Li2V4O11 (C2/m)

This crystal was derived from Ag2V4O11 (C2/m) by replacing Ag by Li.

Method
PBE: plane-wave DFT (VASP), gave the structure
SevenNet-0+D3(BJ): machine-learned potential, relaxed for itself

Computing times, on virtual CPUs of a shared server
Method | k-points | One run
PBE (VASP) | 6×6×6 | 2.8 min on 6 CPUs
SevenNet-0+D3(BJ) | n/a | under 1 s on 1 CPU
One run is the wall time to compute the 17-atom cell from scratch, at fixed geometry with those k-points, plus any analysis of its bands, orbitals and charges, which differs between methods.

A machine-learned potential finds that this structure, once disturbed, distorts and gains at least 36 meV per atom.

Properties
Property | Method and value
Band gap (eV) | PBE gives 1.32
Formation energy (eV/atom) | PBE gives −2.306
Volume per atom (Å³) | PBE gives 11.68, SevenNet-0+D3(BJ) gives 11.32

In PBE the gap is indirect; the valence edge is mainly O p; the conduction edge is mainly V d.

Stability
At 0 K, SevenNet-0+D3(BJ) finds it unstable against strain.

Structure
data_Li2V4O11
_symmetry_space_group_name_H-M 'C2/m'
_symmetry_Int_Tables_number 12
_cell_length_a 15.15
_cell_length_b 3.486
_cell_length_c 9.158
_cell_angle_alpha 90
_cell_angle_beta 124.78
_cell_angle_gamma 90
loop_
_atom_site_label
_atom_site_fract_x
_atom_site_fract_y
_atom_site_fract_z
O1 0.5049 0 0.34
O2 0.316 0 0.3345
O3 0.8331 0 0.0176
O4 0 0 0
O5 0.6527 0 0.21
O6 0.1675 0 0.4194
V1 0.3641 0 0.557
V2 0.1439 0 0.1344
Li1 0.1135 0 0.7342

Li has 5 O at 1.93 to 2.31 Å; V has 4 O at 1.62 to 1.85 Å.